Relaxed structures from a DFT study of C on Y's site in Y2O3 (Ia-3)

They can include metastable forms and reference structures, such as a clean host or a free molecule. Learned potentials proposed many of the starting structures, and made any amorphous part.

A periodic cell (CO96Y63, atomic moments summing to 0.5 μB), relaxed in r2SCAN:
160
Lattice="-10.6087 -10.6087 0 -10.6087 0 -10.6087 0 -10.6087 -10.6087" pbc="T T T"
O -12.017 -11.967 -20.166
O -14.875 -14.416 -19.843
O -17.33 -17.056 -19.715
O -19.407 -19.916 -19.581
C -9.028 -10.284 -18.789
Y -13.61 -15.909 -18.569
Y -12.928 -10.603 -18.571
Y -10.639 -7.887 -18.303
Y -15.928 -13.257 -18.235
O -9.215 -10.021 -17.535
O -17.304 -14.877 -17.428
O -14.549 -11.65 -17.422
O -14.84 -17.377 -17.309
O -11.706 -12.119 -17.273
O -16.857 -19.561 -17.193
O -19.739 -17.39 -17.008
O -14.445 -14.533 -16.962
O -12.031 -9.226 -16.98
Y -13.265 -18.223 -15.917
Y -15.928 -15.92 -15.932
Y -10.611 -15.922 -15.901
Y -18.574 -13.606 -15.92
Y -13.306 -12.939 -15.908
Y -7.875 -8.307 -15.926
Y -10.609 -5.312 -15.913
Y -10.685 -10.681 -15.832
O -17.434 -17.296 -14.882
O -12.122 -14.541 -14.877
O -14.414 -9.234 -14.902
O -14.392 -19.823 -14.842
O -9.16 -12.01 -14.849
O -16.963 -14.429 -14.551
O -9.574 -9.135 -14.619
O -11.679 -17.4 -14.545
O -14.893 -12.098 -14.549
O -11.654 -6.796 -14.55
O -14.559 -16.945 -14.436
O -19.844 -14.868 -14.423
O -9.253 -14.9 -14.381
O -12.017 -11.682 -14.407
O -6.686 -9.555 -14.399
Y -15.91 -18.573 -13.609
Y -10.617 -13.288 -13.594
Y -18.226 -15.916 -13.27
Y -12.951 -15.905 -13.268
Y -13.618 -10.597 -13.269
Y -8.297 -10.621 -13.284
Y -3.001 -10.613 -13.271
Y -12.922 -5.301 -13.267
Y -10.622 -18.537 -12.953
Y -15.918 -13.264 -12.942
Y -5.299 -13.263 -12.925
Y -10.602 -7.957 -12.946
O -11.98 -20.16 -12.089
O -9.238 -16.964 -12.083
O -14.564 -14.867 -12.105
O -17.279 -11.658 -12.14
O -6.684 -11.655 -12.116
O -11.976 -9.557 -12.133
O -9.238 -6.336 -12.113
O -11.7 -14.4 -11.995
O -9.57 -12.107 -11.989
O -14.831 -9.12 -12.013
O -4.271 -9.113 -11.987
O -6.352 -6.787 -11.995
O -11.657 -3.797 -11.984
O -20.166 -12.059 -11.888
O -12.122 -17.277 -11.67
O -17.437 -14.527 -11.662
O -14.415 -11.985 -11.681
O -9.114 -9.224 -11.69
O -12.085 -6.674 -11.662
O -6.794 -14.537 -11.629
O -3.807 -11.98 -11.628
Y -10.612 -21.099 -10.644
Y -8.035 -18.247 -10.601
Y -10.633 -15.866 -10.634
Y -13.288 -13.599 -10.595
Y -18.476 -12.917 -10.605
Y -7.955 -12.908 -10.614
Y -15.876 -10.67 -10.611
Y -10.613 -10.606 -10.627
Y -5.315 -10.604 -10.616
Y -13.268 -8.289 -10.623
Y -2.691 -8.273 -10.621
Y -7.96 -7.604 -10.622
Y -15.926 -5.327 -10.607
Y -10.602 -5.283 -10.623
Y -5.316 -5.288 -10.593
Y -13.262 -2.98 -10.609
O -9.116 -14.508 -9.573
O -12.107 -11.976 -9.578
O -6.811 -9.222 -9.579
O -14.411 -6.674 -9.562
O -3.833 -6.674 -9.569
O -9.136 -3.821 -9.528
O -16.855 -12.196 -9.367
O -9.648 -17.287 -9.252
O -11.659 -9.103 -9.251
O -14.87 -14.435 -9.221
O -6.352 -12.091 -9.236
O -1.107 -9.089 -9.238
O -9.574 -6.767 -9.247
O -11.998 -14.847 -9.115
O -9.237 -11.635 -9.127
O -14.571 -9.564 -9.12
O -3.943 -9.563 -9.115
O -6.702 -6.343 -9.124
O -11.993 -4.258 -9.112
O -9.222 -0.86 -8.68
Y -10.611 -13.25 -8.308
Y -5.317 -7.947 -8.306
Y -15.89 -7.957 -8.238
Y -10.672 -2.713 -8.229
Y -8.319 -15.913 -7.98
Y -12.914 -10.605 -7.962
Y -7.62 -10.6 -7.968
Y -3.023 -5.273 -7.955
Y -8.308 -5.291 -7.948
Y -10.613 -7.947 -7.625
Y -5.37 -2.575 -7.593
O -14.5 -11.635 -6.808
O -9.236 -9.561 -6.815
O -11.982 -6.338 -6.807
O -1.374 -6.341 -6.824
O -6.702 -4.296 -6.796
O -9.57 -14.445 -6.688
O -11.638 -12.095 -6.686
O -6.354 -9.112 -6.698
O -4.258 -6.799 -6.687
O -9.596 -3.829 -6.662
O -6.815 -11.988 -6.357
O -12.099 -9.222 -6.358
O -9.119 -6.682 -6.358
O -3.817 -3.917 -6.333
O -6.622 -1.535 -6.089
Y -15.936 -10.601 -5.362
Y -13.268 -12.91 -5.306
Y -10.607 -10.601 -5.31
Y -5.316 -10.601 -5.321
Y -7.957 -8.292 -5.318
Y -2.653 -7.614 -5.317
Y -5.309 -5.296 -5.305
Y -7.94 -2.999 -5.287
O -6.801 -6.691 -4.258
O -1.471 -3.922 -4.258
O -9.11 -11.988 -4.239
O -9.572 -9.098 -3.958
O -6.345 -3.85 -3.89
O -4.221 -1.491 -3.901
O -11.964 -11.643 -3.798
O -6.682 -9.563 -3.832
O -3.921 -6.359 -3.81
Y -10.602 -13.243 -2.974
Y -5.318 -7.961 -2.982
Y -8.283 -10.589 -2.659
Y -7.607 -5.313 -2.639
O -3.922 -4.267 -1.478
O -6.373 -6.792 -1.375
O -9.14 -9.194 -1.143

A periodic cell (CO96Y63, charge +1), relaxed in r2SCAN:
160
Lattice="-10.6087 -10.6087 0 -10.6087 0 -10.6087 0 -10.6087 -10.6087" pbc="T T T"
O -11.996 -11.986 -20.181
O -14.861 -14.432 -19.848
O -17.311 -17.092 -19.725
C -19.115 -20.746 -19.064
Y -13.588 -15.91 -18.566
Y -12.893 -10.601 -18.591
Y -10.669 -7.87 -18.284
Y -15.909 -13.26 -18.243
O -9.019 -9.683 -17.953
O -17.285 -14.888 -17.441
O -14.515 -11.646 -17.434
O -14.823 -17.364 -17.308
O -11.649 -12.108 -17.31
O -16.771 -19.522 -17.093
O -19.742 -17.365 -17.004
O -14.421 -14.524 -16.966
O -11.992 -9.233 -16.992
Y -13.255 -18.23 -15.912
Y -15.903 -15.905 -15.924
Y -18.563 -13.609 -15.932
Y -13.273 -12.925 -15.93
Y -10.624 -10.69 -15.891
Y -7.85 -8.276 -15.93
Y -10.602 -5.31 -15.914
O -17.416 -17.278 -14.884
O -12.101 -14.525 -14.882
O -9.135 -12.01 -14.878
O -14.402 -9.243 -14.894
O -14.382 -19.831 -14.843
O -9.558 -9.138 -14.663
O -16.952 -14.418 -14.559
O -11.648 -6.804 -14.553
O -11.657 -17.397 -14.545
O -14.855 -12.107 -14.549
O -11.972 -11.632 -14.456
O -14.538 -16.943 -14.438
O -19.834 -14.873 -14.438
O -9.235 -14.902 -14.383
O -6.682 -9.551 -14.382
Y -15.898 -18.572 -13.612
Y -10.599 -13.282 -13.607
Y -18.221 -15.915 -13.276
Y -12.933 -15.899 -13.278
Y -13.607 -10.6 -13.279
Y -8.286 -10.622 -13.289
Y -3.007 -10.622 -13.287
Y -12.913 -5.311 -13.271
Y -10.616 -18.539 -12.955
Y -15.908 -13.272 -12.954
Y -10.6 -7.967 -12.956
Y -5.29 -13.277 -12.921
O -11.985 -20.151 -12.136
O -9.228 -16.966 -12.082
O -14.549 -14.861 -12.114
O -6.678 -11.672 -12.118
O -17.269 -11.624 -12.134
O -11.992 -9.559 -12.132
O -9.235 -6.344 -12.124
O -11.673 -14.407 -11.996
O -9.566 -12.109 -11.997
O -14.891 -9.151 -11.985
O -4.264 -9.119 -11.989
O -6.345 -6.785 -12
O -11.65 -3.808 -11.99
O -20.166 -12.088 -11.943
O -12.108 -17.276 -11.674
O -17.423 -14.521 -11.686
O -14.411 -11.991 -11.662
O -9.118 -9.23 -11.702
O -12.085 -6.687 -11.66
O -6.785 -14.567 -11.63
O -3.792 -11.994 -11.627
Y -8.049 -18.193 -10.63
Y -15.919 -15.896 -10.6
Y -10.631 -15.875 -10.629
Y -13.272 -13.619 -10.591
Y -18.471 -12.91 -10.629
Y -7.95 -12.923 -10.621
Y -15.848 -10.753 -10.599
Y -10.614 -10.611 -10.63
Y -5.305 -10.613 -10.622
Y -13.281 -8.295 -10.62
Y -2.681 -8.275 -10.633
Y -7.95 -7.612 -10.632
Y -15.905 -5.339 -10.601
Y -10.593 -5.295 -10.634
Y -13.256 -3.001 -10.617
O -9.106 -14.539 -9.572
O -12.111 -11.982 -9.576
O -6.801 -9.232 -9.584
O -3.824 -6.683 -9.578
O -14.408 -6.686 -9.55
O -9.116 -3.81 -9.543
O -16.806 -12.287 -9.397
O -9.606 -17.367 -9.261
O -11.681 -9.109 -9.252
O -1.041 -9.1 -9.273
O -9.564 -6.77 -9.254
O -14.844 -14.453 -9.222
O -6.346 -12.104 -9.243
O -11.981 -14.868 -9.115
O -9.233 -11.649 -9.136
O -14.635 -9.561 -9.115
O -3.913 -9.568 -9.124
O -18.183 -9.494 -9.083
O -6.692 -6.349 -9.133
O -11.96 -4.243 -9.099
O -9.035 -0.608 -8.988
Y -10.605 -13.256 -8.307
Y -5.307 -7.957 -8.313
Y -10.628 -2.7 -8.27
Y -15.893 -7.951 -8.173
Y -8.299 -15.922 -7.97
Y -12.926 -10.611 -7.958
Y -7.613 -10.61 -7.974
Y -8.293 -5.298 -7.957
Y -3.024 -5.284 -7.956
Y -10.61 -7.951 -7.632
Y -5.356 -2.6 -7.589
O -14.502 -11.646 -6.803
O -9.23 -9.564 -6.816
O -11.969 -6.344 -6.805
O -1.382 -6.339 -6.813
O -6.689 -4.311 -6.792
O -9.556 -14.448 -6.697
O -11.639 -12.096 -6.694
O -6.344 -9.124 -6.7
O -4.249 -6.817 -6.687
O -9.58 -3.817 -6.68
O -6.79 -11.997 -6.364
O -12.096 -9.227 -6.364
O -9.108 -6.683 -6.364
O -3.815 -3.93 -6.334
O -6.648 -1.52 -6.133
Y -13.265 -12.921 -5.31
Y -15.936 -10.62 -5.343
Y -10.608 -10.607 -5.317
Y -5.301 -10.612 -5.332
Y -7.95 -8.3 -5.325
Y -2.644 -7.622 -5.312
Y -10.598 -5.31 -5.306
Y -5.296 -5.312 -5.308
Y -7.919 -3.012 -5.296
O -9.104 -11.993 -4.262
O -6.791 -6.704 -4.253
O -1.472 -3.933 -4.264
O -9.56 -9.108 -3.939
O -6.331 -3.861 -3.893
O -4.223 -1.508 -3.903
O -11.963 -11.652 -3.806
O -6.676 -9.581 -3.839
O -3.912 -6.378 -3.811
Y -10.6 -13.262 -3
Y -5.309 -7.978 -3.004
Y -8.291 -10.605 -2.681
Y -7.593 -5.318 -2.652
O -3.916 -4.287 -1.477
O -6.368 -6.858 -1.352
O -9.109 -9.222 -1.065
Y -10.672 -10.562 -0.114

A periodic cell (CO48Y31, charge +1), relaxed in r2SCAN:
80
Lattice="0 0 -10.6087 0 10.6087 0 10.6087 0 0" pbc="T T T"
Y 7.932 2.314 -10.585
Y 2.656 3.004 -10.584
Y 5.308 5.272 -10.602
Y 10.588 5.281 -10.595
O 3.968 1.523 -9.781
O 6.786 3.92 -9.562
O 1.448 6.714 -9.544
O 9.261 9.218 -9.537
O 9.554 1.481 -9.223
O 1.03 3.832 -9.212
O 6.319 6.852 -9.226
O 6.7 0.996 -9.104
O 3.918 4.312 -9.093
O 9.203 6.34 -9.089
O 3.997 9.117 -9.043
O 1.826 9.396 -8.624
Y 5.239 2.587 -8.293
Y 10.544 7.867 -8.215
C 3.011 9.298 -8.157
Y 7.606 5.246 -7.941
Y 2.3 5.285 -7.937
Y 8.303 10.599 -7.939
Y 0.015 2.63 -7.588
Y 5.401 7.845 -7.559
O 3.325 9.21 -6.912
O 9.221 4.259 -6.776
O 3.915 6.402 -6.763
O 6.608 9.529 -6.796
O 1.255 1.127 -6.693
O 6.361 3.84 -6.683
O 9.519 9.077 -6.655
O 1.015 6.764 -6.643
O 4.422 1.644 -6.523
O 9.037 1.35 -6.339
O 1.505 3.951 -6.328
O 6.796 6.662 -6.33
Y 2.642 2.242 -5.383
Y 0.018 0.017 -5.321
Y 5.358 0.132 -5.317
Y 7.934 2.998 -5.308
Y 5.266 5.245 -5.294
Y 10.587 5.255 -5.277
Y 2.569 7.559 -5.252
Y 7.943 8.297 -5.256
O 6.782 1.373 -4.248
O 3.783 3.908 -4.242
O 9.102 6.679 -4.235
O 1.526 9.217 -4.227
O 1.046 1.454 -3.867
O 9.54 3.793 -3.913
O 4.241 6.816 -3.928
O 6.315 9.139 -3.921
O 3.93 0.975 -3.785
O 6.65 4.254 -3.791
O 1.363 6.354 -3.808
O 9.215 9.549 -3.775
Y 5.266 2.654 -2.983
Y 10.572 7.954 -2.978
Y 2.988 5.273 -2.663
Y 2.309 0.015 -2.623
Y 8.282 5.286 -2.639
Y 7.604 10.601 -2.639
Y 0.005 2.664 -2.319
Y 5.319 7.956 -2.306
O 9.233 1.028 -1.464
O 1.357 4.279 -1.5
O 6.687 6.357 -1.468
O 6.348 1.487 -1.376
O 4.258 3.842 -1.384
O 9.56 6.792 -1.363
O 3.916 9.512 -1.411
O 1.009 9.112 -1.298
O 1.468 1.384 -1.012
O 9.102 3.914 -1.027
O 3.802 6.668 -1.045
O 6.809 9.235 -1.018
Y 2.594 8.192 -0.13
Y 5.289 0.098 -0.007
Y 10.552 0.093 -0.043
Y 7.979 7.627 -0.006

A periodic cell (CO48Y31, charge +1), relaxed in r2SCAN:
80
Lattice="0 0 -10.6087 0 10.6087 0 10.6087 0 0" pbc="T T T"
Y 7.953 2.347 -10.603
Y 5.301 5.251 -10.588
Y 7.958 7.602 -10.596
O 9.265 9.213 -9.562
O 3.515 0.991 -9.463
O 6.806 3.944 -9.54
O 1.461 6.769 -9.53
O 9.544 1.495 -9.263
O 1.841 10.071 -9.258
O 1.016 3.848 -9.24
O 6.252 6.87 -9.242
C 3.076 10.406 -9.225
O 6.637 1.02 -9.144
O 3.904 4.1 -9.1
O 9.205 6.358 -9.077
O 3.97 9.421 -9.145
Y 5.329 2.622 -8.187
Y 10.547 7.862 -8.232
Y 8.316 10.601 -7.954
Y 2.3 5.269 -7.925
Y 7.584 5.319 -7.917
Y 0.001 2.632 -7.601
Y 5.276 7.973 -7.492
O 9.214 4.283 -6.785
O 3.912 6.291 -6.812
O 6.711 9.564 -6.826
O 1.266 1.124 -6.729
O 6.375 3.839 -6.696
O 1.026 6.766 -6.67
O 9.568 9.101 -6.697
O 4.433 1.657 -6.527
O 9.057 1.366 -6.368
O 1.498 3.939 -6.346
O 6.739 6.708 -6.334
O 3.987 9.045 -6.098
Y 2.647 2.229 -5.395
Y 0.043 0.007 -5.341
Y 5.268 0.001 -5.349
Y 7.949 2.988 -5.3
Y 0 5.276 -5.286
Y 5.265 5.259 -5.296
Y 2.652 7.596 -5.275
Y 7.954 8.309 -5.297
O 3.784 3.892 -4.25
O 9.1 6.675 -4.261
O 6.813 1.382 -4.232
O 1.477 9.199 -4.229
O 1.044 1.452 -3.885
O 9.553 3.797 -3.916
O 4.256 6.731 -3.889
O 6.385 9.101 -3.893
O 3.922 0.999 -3.774
O 6.661 4.259 -3.807
O 1.356 6.312 -3.759
O 9.233 9.562 -3.816
Y 5.277 2.629 -3.03
Y 10.581 7.944 -3.011
Y 7.639 0.004 -2.718
Y 2.987 5.241 -2.673
Y 8.281 5.297 -2.663
Y 2.315 10.597 -2.684
Y 0.003 2.651 -2.337
Y 5.326 7.913 -2.35
O 9.233 1.059 -1.497
O 6.675 6.333 -1.458
O 6.338 1.491 -1.37
O 1.37 4.247 -1.443
O 9.544 6.795 -1.362
O 3.953 9.51 -1.428
O 4.234 3.746 -1.343
O 1.028 9.079 -1.336
O 1.508 1.371 -1.048
O 9.11 3.937 -1.038
O 3.8 6.626 -1.036
O 6.84 9.232 -1.021
Y 2.608 8.175 -0.156
Y 10.568 0.07 -0.066
Y 5.456 10.598 -0.111
Y 2.567 3.002 -0.002
Y 10.572 5.299 -0.001

A periodic cell (CO48Y31, charge -2, atomic moments summing to 0.7 μB), relaxed in r2SCAN:
80
Lattice="0 0 -10.6087 0 10.6087 0 10.6087 0 0" pbc="T T T"
Y 5.303 5.357 -10.572
Y 7.978 7.632 -10.587
Y 0.027 0.133 -10.535
Y 2.725 8.363 -10.549
Y 5.306 10.591 -10.545
O 4.026 1.552 -9.832
O 6.785 3.951 -9.585
O 9.201 9.255 -9.58
O 1.507 6.763 -9.538
O 4.461 8.899 -9.396
O 9.451 1.675 -9.304
O 1.049 3.832 -9.251
O 6.429 6.775 -9.206
O 6.735 1.017 -9.103
O 3.916 4.313 -9.116
O 9.289 6.371 -9.093
O 1.525 9.8 -8.855
Y 5.281 2.589 -8.328
Y 0.02 8.006 -8.228
Y 2.301 5.307 -7.959
Y 7.633 5.308 -7.957
Y 8.384 10.603 -7.956
C 0.819 10.573 -7.929
Y 0.016 2.621 -7.678
Y 5.277 8.021 -7.591
O 1.521 0.842 -7.097
O 9.287 4.243 -6.821
O 3.915 6.297 -6.8
O 6.723 9.593 -6.814
O 6.43 3.835 -6.712
O 1.05 6.781 -6.663
O 9.415 8.911 -6.611
O 4.46 1.713 -6.524
O 1.505 3.854 -6.376
O 9.198 1.354 -6.342
O 6.776 6.656 -6.332
O 4.015 9.062 -6.092
Y 5.301 0.02 -5.375
Y 2.724 2.25 -5.373
Y 0.027 10.461 -5.408
Y 7.977 2.978 -5.328
Y 5.3 5.249 -5.345
Y 0.024 5.284 -5.301
Y 2.71 7.593 -5.288
Y 7.885 8.247 -5.254
O 6.849 1.388 -4.256
O 3.775 3.89 -4.276
O 9.136 6.659 -4.234
O 1.496 9.19 -4.24
O 1.028 1.441 -4.026
O 9.569 3.808 -3.939
O 4.307 6.738 -3.901
O 6.356 9.146 -3.884
O 3.916 1.036 -3.792
O 6.69 4.247 -3.824
O 1.382 6.331 -3.786
O 9.27 9.553 -3.822
Y 5.309 2.623 -3.007
Y 0.017 7.964 -2.963
Y 2.297 0 -2.659
Y 7.638 0.001 -2.657
Y 3.027 5.305 -2.653
Y 8.293 5.302 -2.652
Y 0.02 2.645 -2.349
Y 5.309 7.986 -2.299
O 9.273 1.053 -1.491
O 1.382 4.278 -1.521
O 6.691 6.361 -1.483
O 3.917 9.577 -1.518
O 6.367 1.469 -1.422
O 4.306 3.869 -1.405
O 9.568 6.8 -1.369
O 1.028 9.165 -1.292
O 1.5 1.419 -1.075
O 9.141 3.947 -1.069
O 6.853 9.223 -1.056
O 3.778 6.72 -1.029
Y 7.901 2.354 -0.046
Y 2.709 3.015 -0.018
Y 0.026 5.331 -0.005

A periodic cell (CO48Y31, charge +1), relaxed in HSE06:
80
Lattice="0 0 -10.6087 0 10.6087 0 10.6087 0 0" pbc="T T T"
Y 5.322 5.272 -10.586
Y 7.971 7.583 -10.594
O 9.216 9.234 -9.576
O 6.819 3.923 -9.544
O 1.514 6.791 -9.537
O 4.428 8.952 -9.398
O 9.55 1.513 -9.284
O 1.004 3.898 -9.268
O 6.393 6.747 -9.228
O 6.612 1.048 -9.119
O 2.772 1.141 -9.059
O 3.912 4.1 -9.121
O 9.27 6.37 -9.098
O 1.492 9.915 -8.907
C 1.957 0.42 -8.393
Y 0 7.916 -8.262
Y 5.365 2.676 -8.163
Y 8.338 0 -7.968
Y 2.326 5.295 -7.956
Y 7.62 5.34 -7.946
Y 10.553 2.748 -7.682
Y 5.27 8.009 -7.598
O 1.477 0.824 -7.249
O 9.256 4.274 -6.807
O 3.938 6.271 -6.811
O 6.751 9.579 -6.822
O 6.429 3.843 -6.688
O 1.055 6.754 -6.685
O 9.585 9.111 -6.7
O 4.445 1.682 -6.515
O 9.23 1.384 -6.388
O 1.49 3.839 -6.405
O 6.804 6.691 -6.337
O 4.015 9.048 -6.109
Y 5.297 10.598 -5.366
Y 2.783 2.333 -5.323
Y 7.988 2.984 -5.294
Y 0.03 5.294 -5.294
Y 5.34 5.307 -5.302
Y 2.707 7.586 -5.3
Y 7.954 8.29 -5.316
Y 0.003 10.529 -5.29
O 3.828 3.913 -4.25
O 9.156 6.684 -4.265
O 6.858 1.381 -4.246
O 1.496 9.199 -4.25
O 1.074 1.47 -4.052
O 9.579 3.816 -3.942
O 4.292 6.735 -3.899
O 6.418 9.098 -3.904
O 3.947 1.044 -3.796
O 6.707 4.242 -3.815
O 1.394 6.311 -3.783
O 9.281 9.574 -3.836
Y 5.328 2.622 -2.994
Y 0.032 7.934 -2.992
Y 3.028 5.282 -2.651
Y 8.308 5.309 -2.668
Y 2.349 10.598 -2.695
Y 7.623 10.604 -2.7
Y 0.011 2.664 -2.373
Y 5.344 7.915 -2.347
O 9.243 1.066 -1.538
O 1.384 4.252 -1.475
O 6.694 6.322 -1.476
O 3.979 9.562 -1.527
O 6.349 1.447 -1.372
O 9.559 6.807 -1.386
O 4.241 3.756 -1.35
O 1.075 9.127 -1.324
O 1.497 1.391 -1.124
O 9.139 3.932 -1.067
O 3.83 6.66 -1.042
O 6.854 9.207 -1.039
Y 10.551 0.045 -0.125
Y 7.924 2.337 -0.025
Y 2.546 3.024 -0.024
Y 0.002 5.356 -0.034
Y 2.781 8.292 -0.019
Y 5.427 10.435 -0.013

A periodic cell (CO48Y31, net moment 1 μB), relaxed in HSE06:
80
Lattice="0 0 -10.6087 0 10.6087 0 10.6087 0 0" pbc="T T T"
Y 5.335 5.284 -10.605
Y 7.983 7.617 -10.606
O 6.835 3.93 -9.571
O 9.245 9.248 -9.574
O 1.524 6.804 -9.54
O 4.42 9.006 -9.392
O 9.537 1.521 -9.268
O 1.009 3.958 -9.274
O 6.403 6.766 -9.24
O 6.678 1.036 -9.131
O 3.922 4.145 -9.129
O 9.267 6.363 -9.125
O 1.841 1.304 -9
O 1.422 9.761 -8.711
C 1.614 0.329 -8.211
Y 5.374 2.654 -8.243
Y 10.595 7.893 -8.248
Y 2.339 5.303 -7.978
Y 7.63 5.331 -7.97
Y 8.349 10.607 -7.976
Y 0.009 2.731 -7.717
Y 5.28 8.022 -7.615
O 1.43 0.588 -6.963
O 9.287 4.27 -6.838
O 3.948 6.29 -6.822
O 6.758 9.575 -6.83
O 6.439 3.834 -6.713
O 1.065 6.74 -6.68
O 9.579 9.095 -6.676
O 4.414 1.657 -6.597
O 9.243 1.381 -6.394
O 1.522 3.82 -6.422
O 6.819 6.683 -6.35
O 4.054 9.037 -6.087
Y 5.321 0.002 -5.386
Y 2.792 2.31 -5.334
Y 8.004 2.982 -5.327
Y 0.049 5.28 -5.301
Y 5.343 5.295 -5.328
Y 2.72 7.592 -5.299
Y 7.957 8.281 -5.314
Y 10.595 10.531 -5.24
O 6.881 1.382 -4.274
O 3.842 3.903 -4.274
O 9.173 6.672 -4.272
O 1.507 9.193 -4.223
O 1.087 1.477 -4.049
O 9.588 3.812 -3.959
O 4.313 6.733 -3.912
O 6.428 9.111 -3.92
O 3.974 1.048 -3.823
O 6.722 4.247 -3.834
O 1.406 6.31 -3.79
O 9.28 9.535 -3.804
Y 5.349 2.626 -2.992
Y 0.054 7.936 -2.976
Y 3.054 5.282 -2.658
Y 8.323 5.305 -2.675
Y 2.38 10.607 -2.686
Y 7.647 10.607 -2.687
Y 0.04 2.67 -2.377
Y 5.363 7.937 -2.352
O 3.994 9.535 -1.555
O 9.298 1.056 -1.518
O 1.417 4.251 -1.493
O 6.717 6.333 -1.489
O 6.438 1.469 -1.417
O 4.284 3.821 -1.394
O 9.569 6.815 -1.394
O 1.102 9.148 -1.289
O 1.516 1.414 -1.191
O 9.162 3.937 -1.081
O 6.864 9.223 -1.066
O 3.845 6.675 -1.046
Y 0.037 0.115 -0.071
Y 0.035 5.359 -0.051
Y 7.958 2.331 -0.034
Y 2.614 2.976 -0.018
Y 2.804 8.291 -0.021
Y 5.394 10.525 -0.02

A periodic cell (CO48Y31, charge -1), relaxed in HSE06:
80
Lattice="0 0 -10.6087 0 10.6087 0 10.6087 0 0" pbc="T T T"
Y 0.026 0.14 -10.602
Y 5.316 5.312 -10.587
Y 7.966 7.621 -10.596
Y 2.762 8.286 -10.606
Y 5.291 10.579 -10.55
O 4.027 1.542 -9.845
O 6.783 3.919 -9.581
O 1.488 6.773 -9.532
O 9.227 9.244 -9.545
O 4.408 8.906 -9.386
O 9.445 1.565 -9.261
O 1.027 3.872 -9.261
O 6.412 6.762 -9.219
O 6.706 1.01 -9.108
O 3.907 4.295 -9.125
O 9.254 6.336 -9.11
O 1.424 9.731 -8.703
C 1.338 0.377 -8.359
Y 5.254 2.579 -8.328
Y 10.57 7.881 -8.238
Y 2.311 5.296 -7.963
Y 7.596 5.289 -7.963
Y 8.315 10.607 -7.965
Y 10.6 2.666 -7.715
Y 5.261 8.008 -7.593
O 1.355 0.654 -7.086
O 9.27 4.244 -6.83
O 3.914 6.293 -6.793
O 6.736 9.568 -6.806
O 6.41 3.827 -6.702
O 1.036 6.736 -6.665
O 9.559 9.075 -6.658
O 4.401 1.671 -6.538
O 9.213 1.361 -6.371
O 1.501 3.81 -6.403
O 6.804 6.673 -6.338
O 4.037 9.038 -6.066
Y 5.298 0.006 -5.365
Y 2.775 2.312 -5.31
Y 7.971 2.977 -5.331
Y 0.022 5.265 -5.296
Y 5.326 5.281 -5.332
Y 2.701 7.589 -5.288
Y 7.934 8.276 -5.296
Y 10.581 10.518 -5.251
O 6.859 1.378 -4.256
O 3.817 3.906 -4.265
O 9.15 6.667 -4.255
O 1.485 9.194 -4.212
O 1.06 1.464 -4.033
O 9.566 3.802 -3.945
O 4.297 6.738 -3.9
O 6.407 9.114 -3.902
O 3.945 1.048 -3.781
O 6.705 4.248 -3.827
O 1.384 6.318 -3.791
O 9.264 9.537 -3.798
Y 5.341 2.631 -2.991
Y 0.03 7.934 -2.959
Y 3.032 5.293 -2.65
Y 8.303 5.301 -2.66
Y 2.335 10.599 -2.657
Y 7.623 10.601 -2.646
Y 0.019 2.664 -2.35
Y 5.338 7.961 -2.32
O 9.275 1.058 -1.495
O 1.379 4.272 -1.519
O 6.703 6.347 -1.485
O 3.938 9.541 -1.534
O 6.389 1.466 -1.414
O 4.292 3.846 -1.407
O 9.563 6.798 -1.375
O 1.058 9.154 -1.278
O 1.497 1.411 -1.129
O 9.138 3.932 -1.069
O 6.851 9.212 -1.054
O 3.811 6.686 -1.046
Y 7.905 2.327 -0.027
Y 2.686 2.985 -0.006
Y 0.018 5.322 -0.031

A periodic cell (CO48Y31, charge -2, net moment 1 μB), relaxed in HSE06:
80
Lattice="0 0 -10.6087 0 10.6087 0 10.6087 0 0" pbc="T T T"
Y 5.301 5.332 -10.586
Y 7.97 7.626 -10.594
Y 2.739 8.33 -10.559
Y 5.301 10.58 -10.554
Y 0.048 0.179 -10.482
O 4.048 1.557 -9.868
O 6.767 3.936 -9.589
O 9.194 9.254 -9.551
O 1.494 6.762 -9.537
O 4.45 8.895 -9.389
O 9.365 1.675 -9.298
O 1.035 3.867 -9.265
O 6.423 6.758 -9.217
O 6.699 1.009 -9.112
O 3.905 4.301 -9.125
O 9.262 6.349 -9.119
O 1.435 9.682 -8.727
C 1.134 0.36 -8.29
Y 5.263 2.579 -8.339
Y 10.595 7.928 -8.247
Y 8.34 0.017 -7.976
Y 2.298 5.288 -7.963
Y 7.62 5.281 -7.967
Y 0.04 2.557 -7.743
Y 5.283 8.004 -7.59
O 1.429 0.673 -6.962
O 9.279 4.233 -6.829
O 3.917 6.289 -6.8
O 6.755 9.57 -6.809
O 6.419 3.83 -6.712
O 1.041 6.741 -6.668
O 9.559 9.058 -6.648
O 4.452 1.673 -6.536
O 9.2 1.354 -6.36
O 1.514 3.808 -6.405
O 6.811 6.664 -6.337
O 4.062 9.02 -6.056
Y 2.751 2.246 -5.364
Y 5.314 10.608 -5.366
Y 7.985 2.978 -5.343
Y 0.027 5.247 -5.316
Y 5.318 5.264 -5.342
Y 2.703 7.586 -5.291
Y 7.947 8.273 -5.296
Y -0.001 10.523 -5.281
O 6.864 1.376 -4.258
O 3.802 3.886 -4.284
O 9.157 6.662 -4.258
O 1.498 9.187 -4.205
O 1.05 1.458 -4.009
O 9.567 3.803 -3.945
O 4.301 6.729 -3.902
O 6.412 9.108 -3.9
O 3.934 1.026 -3.795
O 6.7 4.245 -3.833
O 1.387 6.316 -3.797
O 9.268 9.528 -3.797
Y 5.322 2.621 -3.015
Y 0.037 7.944 -2.953
Y 3.03 5.289 -2.656
Y 8.3 5.307 -2.67
Y 2.315 10.601 -2.638
Y 7.639 10.601 -2.644
Y 0.011 2.652 -2.341
Y 5.323 7.968 -2.314
O 9.267 1.069 -1.488
O 1.377 4.274 -1.52
O 6.695 6.353 -1.49
O 3.929 9.55 -1.522
O 6.365 1.452 -1.438
O 4.298 3.853 -1.416
O 9.561 6.799 -1.378
O 1.051 9.167 -1.267
O 1.497 1.422 -1.112
O 9.129 3.952 -1.083
O 6.848 9.21 -1.063
O 3.792 6.702 -1.042
Y 7.878 2.355 -0.064
Y 2.685 2.989 -0.005
Y 0.019 5.322 -0.021
